Relaxed structures: NiSiP2

In NiSiP2, every Ni atom was replaced by Cu or Pd. Each began in the structure of NiSiP2, and the atoms and the lattice relaxed within its symmetry.

NiSiP2 (Ima2), relaxed in SG4 (VASP):
{"group": "Ima2", "cell": {"a": 7.168, "b": 7.397, "c": 9.932}, "sites": [["Ni", "4a", 0, 0, 0.4971], ["Ni", "4b", 0.25, 0.7375, 0.7576], ["P", "4b", 0.25, 0.5001, 0.8792], ["P", "4b", 0.25, 0.508, 0.3668], ["P", "8c", 0.0129, 0.7402, 0.1229], ["Si", "4a", 0, 0, 0.0069], ["Si", "4b", 0.25, 0.244, 0.2466]]}

CuSiP2 (Ima2), relaxed in PBEsol (Quantum ESPRESSO):
{"group": "Ima2", "cell": {"a": 7.33, "b": 7.494, "c": 10.163}, "sites": [["Cu", "4a", 0, 0, 0.5012], ["Cu", "4b", 0.25, 0.2461, 0.7501], ["P", "4b", 0.25, 0.0037, 0.6246], ["P", "4b", 0.25, 0.0037, 0.13], ["P", "8c", 0.0022, 0.246, 0.3758], ["Si", "4a", 0, 0, 0.9929], ["Si", "4b", 0.25, 0.7385, 0.2498]]}

CuSiP2 (Ima2), relaxed in SG4 (VASP):
{"group": "Ima2", "cell": {"a": 7.313, "b": 7.495, "c": 10.122}, "sites": [["Cu", "4a", 0, 0, 0.4991], ["Cu", "4b", 0.25, 0.7462, 0.7501], ["P", "4b", 0.25, 0.503, 0.37], ["P", "4b", 0.25, 0.5034, 0.8751], ["P", "8c", 0.0018, 0.7464, 0.1241], ["Si", "4a", 0, 0, 0.0073], ["Si", "4b", 0.25, 0.2384, 0.2503]]}

PdSiP2 (Ima2), relaxed in PBEsol (Quantum ESPRESSO):
{"group": "Ima2", "cell": {"a": 7.381, "b": 7.835, "c": 9.945}, "sites": [["P", "4b", 0.25, 0.0586, 0.3699], ["P", "4b", 0.25, 0.5154, 0.3695], ["P", "8c", 0.0161, 0.7481, 0.1235], ["Pd", "4a", 0, 0, 0.4888], ["Pd", "4b", 0.25, 0.7046, 0.7824], ["Si", "4a", 0, 0, 0.0094], ["Si", "4b", 0.25, 0.2237, 0.7328]]}

PdSiP2 (Ima2), relaxed in SG4 (VASP):
{"group": "Ima2", "cell": {"a": 7.336, "b": 7.828, "c": 9.786}, "sites": [["P", "4b", 0.25, 0.0753, 0.3723], ["P", "4b", 0.25, 0.5216, 0.3666], ["P", "8c", 0.0211, 0.7493, 0.1241], ["Pd", "4a", 0, 0, 0.4879], ["Pd", "4b", 0.25, 0.6928, 0.7902], ["Si", "4a", 0, 0, 0.0083], ["Si", "4b", 0.25, 0.2147, 0.7266]]}

PdSiP2 (Ima2), held on the lattice of NiSiP2, relaxed in r2SCAN (VASP):
{"group": "Ima2", "cell": {"a": 7.199, "b": 7.425, "c": 10.027}, "sites": [["P", "4b", 0.25, 0.0164, 0.1265], ["P", "4b", 0.25, 0.5787, 0.1303], ["P", "8c", 0.0202, 0.2461, 0.374], ["Pd", "4a", 0, 0, 0.5169], ["Pd", "4b", 0.25, 0.1959, 0.7132], ["Si", "4a", 0, 0, 0.9905], ["Si", "4b", 0.25, 0.712, 0.7747]]}

PdSiP2 (Ima2), held on the lattice of NiSiP2, relaxed in PBEsol (Quantum ESPRESSO):
{"group": "Ima2", "cell": {"a": 7.187, "b": 7.394, "c": 9.996}, "sites": [["P", "4b", 0.25, 0.0948, 0.3739], ["P", "4b", 0.25, 0.5219, 0.3702], ["P", "8c", 0.0276, 0.7461, 0.1273], ["Pd", "4a", 0, 0, 0.483], ["Pd", "4b", 0.25, 0.6856, 0.792], ["Si", "4a", 0, 0, 0.0081], ["Si", "4b", 0.25, 0.206, 0.7183]]}

PdSiP2 (Ima2), held on the lattice of NiSiP2, relaxed in SG4 (VASP):
{"group": "Ima2", "cell": {"a": 7.168, "b": 7.397, "c": 9.933}, "sites": [["P", "4b", 0.25, 0.1027, 0.3764], ["P", "4b", 0.25, 0.5236, 0.3669], ["P", "8c", 0.031, 0.7483, 0.1279], ["Pd", "4a", 0, 0, 0.4845], ["Pd", "4b", 0.25, 0.6801, 0.7961], ["Si", "4a", 0, 0, 0.0061], ["Si", "4b", 0.25, 0.2046, 0.7142]]}
